Relaxed structures: V3WRu2

The outermost plane of Ru on both faces of a (010) film of V3WRu2 was replaced by Mn, Fe or Co. The film has 24 atoms in its cell. They relaxed, at the in-plane lattice that an earlier step gave it.

A (010) film of V3WRu2, about 13 Å thick ({110} on the underlying cubic axes), relaxed in PBEsol:
24
Lattice="5.9969 0 0 0 4.2362 0 0 0 23.6156" pbc="T T F"
V 1.488 0 6.528
V 4.509 0 6.528
W 0 2.118 6.557
Ru 2.998 2.118 6.706
Ru 0 0 8.603
V 1.48 2.118 8.585
V 4.517 2.118 8.585
Ru 2.998 0 8.672
W 0 2.118 10.731
Ru 2.998 2.118 10.735
V 1.489 0 10.76
V 4.508 0 10.76
W 0 0 12.884
Ru 2.998 0 12.881
V 1.489 2.118 12.855
V 4.508 2.118 12.855
Ru 2.998 2.118 14.944
V 1.48 0 15.031
V 4.517 0 15.031
Ru 0 2.118 15.013
Ru 2.998 0 16.909
W 0 0 17.059
V 1.488 2.118 17.087
V 4.509 2.118 17.087

A (010) film of V3WRu2, about 13 Å thick ({110} on the underlying cubic axes), relaxed in r2SCAN:
24
Lattice="5.9969 0 0 0 4.2362 0 0 0 23.6156" pbc="T T F"
V 1.494 0 6.448
V 4.503 0 6.448
W 0 2.118 6.519
Ru 2.998 2.118 6.66
V 1.483 2.118 8.549
V 4.514 2.118 8.549
Ru 0 0 8.571
Ru 2.998 0 8.637
V 1.493 0 10.746
V 4.504 0 10.746
W 0 2.118 10.723
Ru 2.998 2.118 10.726
W 0 0 12.892
Ru 2.998 0 12.89
V 1.493 2.118 12.87
V 4.504 2.118 12.87
Ru 0 2.118 15.045
Ru 2.998 2.118 14.979
V 1.483 0 15.067
V 4.514 0 15.067
Ru 2.998 0 16.956
W 0 0 17.097
V 1.494 2.118 17.168
V 4.503 2.118 17.168

A (010) film of V3WRu2, about 13 Å thick ({110} on the underlying cubic axes), with Mn for the outermost Ru, relaxed in PBEsol:
24
Lattice="5.9969 0 0 0 4.2362 0 0 0 23.5587" pbc="T T F"
W 0 2.118 6.529
V 1.531 0 6.551
V 4.465 0 6.551
Mn 2.998 2.118 6.817
V 1.514 2.118 8.528
V 4.483 2.118 8.528
Ru 0 0 8.577
Ru 2.998 0 8.657
V 1.487 0 10.732
V 4.51 0 10.732
W 0 2.118 10.698
Ru 2.998 2.118 10.715
Ru 2.998 0 12.844
V 1.487 2.118 12.827
V 4.51 2.118 12.827
W 0 0 12.861
Ru 2.998 2.118 14.902
V 1.514 0 15.031
V 4.483 0 15.031
Ru 0 2.118 14.982
Mn 2.998 0 16.742
W 0 0 17.029
V 1.531 2.118 17.008
V 4.465 2.118 17.008

A (010) film of V3WRu2, about 13 Å thick ({110} on the underlying cubic axes), with Mn for the outermost Ru, relaxed in r2SCAN:
24
Lattice="5.9969 0 0 0 4.2362 0 0 0 23.5587" pbc="T T F"
V 1.542 0 6.485
V 4.455 0 6.485
W 0 2.118 6.481
Mn 2.998 2.118 6.76
Ru 0 0 8.55
V 1.512 2.118 8.494
V 4.484 2.118 8.494
Ru 2.998 0 8.62
V 1.492 0 10.719
V 4.505 0 10.719
W 0 2.118 10.691
Ru 2.998 2.118 10.705
V 1.492 2.118 12.84
V 4.505 2.118 12.84
W 0 0 12.867
Ru 2.998 0 12.854
Ru 2.998 2.118 14.939
Ru 0 2.118 15.009
V 1.512 0 15.065
V 4.484 0 15.065
Mn 2.998 0 16.799
W 0 0 17.078
V 1.542 2.118 17.074
V 4.455 2.118 17.074

A (010) film of V3WRu2, about 13 Å thick ({110} on the underlying cubic axes), with Fe for the outermost Ru, spin-polarized, relaxed in PBEsol:
24
Lattice="5.9969 0 0 0 4.2362 0 0 0 23.5587" pbc="T T F"
V 1.512 0 6.541
V 4.485 0 6.541
W 0 2.118 6.536
Fe 2.998 2.118 6.835
V 1.498 2.118 8.536
V 4.499 2.118 8.536
Ru 0 0 8.579
Ru 2.998 0 8.647
V 1.486 0 10.734
V 4.511 0 10.734
W 0 2.118 10.699
Ru 2.998 2.118 10.71
Ru 2.998 0 12.849
V 1.486 2.118 12.824
V 4.511 2.118 12.824
W 0 0 12.86
Ru 2.998 2.118 14.911
V 1.498 0 15.023
V 4.499 0 15.023
Ru 0 2.118 14.98
Fe 2.998 0 16.724
W 0 0 17.023
V 1.512 2.118 17.017
V 4.485 2.118 17.017

A (010) film of V3WRu2, about 13 Å thick ({110} on the underlying cubic axes), with Fe for the outermost Ru, spin-polarized, relaxed in r2SCAN (doubtful):
24
Lattice="5.9969 0 0 0 4.2362 0 0 0 23.5587" pbc="T T F"
V 1.508 0 6.479
V 4.489 0 6.479
W 0 2.118 6.454
Fe 2.998 2.118 6.596
V 1.488 2.118 8.519
V 4.508 2.118 8.519
Ru 0 0 8.563
Ru 2.998 0 8.613
V 1.496 0 10.723
V 4.501 0 10.723
W 0 2.118 10.691
Ru 2.998 2.118 10.702
V 1.496 2.118 12.835
V 4.501 2.118 12.835
W 0 0 12.868
Ru 2.998 0 12.857
Ru 2.998 2.118 14.946
V 1.488 0 15.039
V 4.508 0 15.039
Ru 0 2.118 14.996
Fe 2.998 0 16.963
W 0 0 17.105
V 1.508 2.118 17.08
V 4.489 2.118 17.08

A (010) film of V3WRu2, about 13 Å thick ({110} on the underlying cubic axes), with Co for the outermost Ru, relaxed in PBEsol:
24
Lattice="5.9969 0 0 0 4.2362 0 0 0 23.5587" pbc="T T F"
V 1.479 0 6.545
V 4.518 0 6.545
W 0 2.118 6.541
Co 2.998 2.118 6.826
Ru 0 0 8.582
Ru 2.998 0 8.631
V 1.481 2.118 8.555
V 4.516 2.118 8.555
V 1.489 0 10.738
V 4.507 0 10.738
W 0 2.118 10.7
Ru 2.998 2.118 10.703
V 1.489 2.118 12.821
V 4.507 2.118 12.821
W 0 0 12.859
Ru 2.998 0 12.855
Ru 2.998 2.118 14.928
V 1.481 0 15.004
V 4.516 0 15.004
Ru 0 2.118 14.977
Co 2.998 0 16.733
W 0 0 17.018
V 1.479 2.118 17.014
V 4.518 2.118 17.014

A (010) film of V3WRu2, about 13 Å thick ({110} on the underlying cubic axes), with Co for the outermost Ru, relaxed in r2SCAN:
24
Lattice="5.9969 0 0 0 4.2362 0 0 0 23.5587" pbc="T T F"
V 1.486 0 6.478
V 4.511 0 6.478
W 0 2.118 6.5
Co 2.998 2.118 6.775
V 1.484 2.118 8.521
V 4.513 2.118 8.521
Ru 0 0 8.553
Ru 2.998 0 8.594
V 1.493 0 10.724
V 4.504 0 10.724
W 0 2.118 10.692
Ru 2.998 2.118 10.692
V 1.493 2.118 12.834
V 4.504 2.118 12.834
W 0 0 12.866
Ru 2.998 0 12.867
V 1.484 0 15.038
V 4.513 0 15.038
Ru 0 2.118 15.006
Ru 2.998 2.118 14.965
Co 2.998 0 16.783
W 0 0 17.059
V 1.486 2.118 17.081
V 4.511 2.118 17.081
